Computed properties of Pb3GeSn2 (P3m1)

Pb3GeSn2 was modelled from Si3GeSn2 (P3m1; itself made from Si by substitution) by replacing Si by Pb.

The geometry is from PBEsol (VASP, 500 eV cutoff) under symmetry constraints. Values from the machine-learned potential PET-OMat-S follow a separate relaxation.

Computing times, on virtual CPUs of a shared server
Method | k-points | One run
PBEsol (VASP) | 11×11×4 | 3.6 min on 2 CPUs
PET-OMat-S | n/a | under 1 s on 1 CPU
One run is the wall time to compute the 6-atom cell from scratch, at fixed geometry with those k-points, plus any analysis of its bands, orbitals and charges, which differs between methods.

The density of states is a broadened average over interpolated bands, and can be 20% or more from the value at the Fermi level itself.

The crystal is trigonal (P3m1). Its primitive cell in POSCAR format:
Pb3GeSn2
1.0
4.6555 0 0
-2.3277 4.0318 0
0 0 11.4644
Pb Ge Sn
3 1 2
Direct
0 0 0.7665
0 0 0.505
0.6667 0.3333 0.1606
0.3333 0.6667 0.8368
0.6667 0.3333 0.4135
0.3333 0.6667 0.0677

Property | PBEsol | PET-OMat-S
Formation energy (eV/atom) | 0.221 | 0.193
Volume per atom (Å³) | 35.86 | 37.94
Bulk modulus (GPa) | n/a | 31
Density of states within 0.4 eV of E_F (states/eV per atom) | 0.23 | n/a

It has no band gap in PBEsol, and the states at the Fermi level are mainly Pb p and Sn p.

At 0 K, PET-OMat-S finds a vibration that is very soft or unstable. In PBEsol it is unstable against its elements.